Relaxed structures: SiGe

The crystal structure of SiGe was changed from P-3m1 to zinc blende, NiAs type or wurtzite. The composition was held, and the atoms and the lattice relaxed within each structure's symmetry.

SiGe (P-3m1), relaxed in PBEsol (GPAW):
{"group": "P-3m1", "cell": {"a": 3.913, "c": 19.393}, "sites": [["Ge", "2d", "1/3", "2/3", 0.0224], ["Ge", "2d", "1/3", "2/3", 0.1495], ["Ge", "2d", "1/3", "2/3", 0.4773], ["Si", "2d", "1/3", "2/3", 0.3527], ["Si", "2d", "1/3", "2/3", 0.6863], ["Si", "2d", "1/3", "2/3", 0.8085]]}
